Computed properties of SnZn3Zr4O12 (Im-3)

SnZn3Zr4O12 was derived from SnZn3Ti4O12 (Im-3) by replacing Ti by Zr.

Structure relaxed by PBEsol in the program VASP. Also run on that structure: the hybrid HSE06 (VASP). Relaxed separately: the machine-learned potential MACE-MPA-0.

Computing times, on virtual CPUs of a shared server
Method | k-points | One run
PBEsol (VASP) | 4×4×4 | 4.1 min on 1 CPU
mBJ (VASP) | 4×4×4 | 4.7 min on 2 CPUs
HSE06 (VASP) | 2×2×2 | 6.5 min on 6 CPUs
MACE-MPA-0 | n/a | under 1 s on 1 CPU
One run is the wall time to compute the 20-atom cell from scratch, at fixed geometry with those k-points, plus any analysis of its bands, orbitals and charges, which differs between methods.

A machine-learned potential finds that this structure, once disturbed, distorts and gains at least 13 meV per atom.

The crystal is cubic (Im-3). Its primitive cell in POSCAR format:
SnZn3Zr4O12
1.0
-3.9174 3.9174 3.9174
3.9174 -3.9174 3.9174
3.9174 3.9174 -3.9174
O Zr Zn Sn
12 4 3 1
Direct
0.4846 0.3093 0.1753
0.5154 0.6907 0.8247
0.134 0.3093 0.8247
0.866 0.6907 0.1753
0.6907 0.8247 0.5154
0.3093 0.1753 0.4846
0.6907 0.1753 0.866
0.3093 0.8247 0.134
0.8247 0.134 0.3093
0.1753 0.866 0.6907
0.1753 0.4846 0.3093
0.8247 0.5154 0.6907
0.5 0.5 0.5
0.5 0 0
0 0 0.5
0 0.5 0
0 0.5 0.5
0.5 0.5 0
0.5 0 0.5
0 0 0

Method | Band gap (eV) | Formation energy (eV/atom) | Volume per atom (Å³) | Bulk modulus (GPa)
PBEsol | 3.44 | −2.578 | 12.02 | 195
HSE06 | 4.70 | n/a | n/a | n/a
MACE-MPA-0 | n/a | −2.579 | 12.56 | 172

In PBEsol the gap is nearly direct; the valence edge is mainly O p and Sn s.

At 0 K, MACE-MPA-0 finds it unstable, with imaginary vibration at the zone centre (down to 122i cm⁻¹).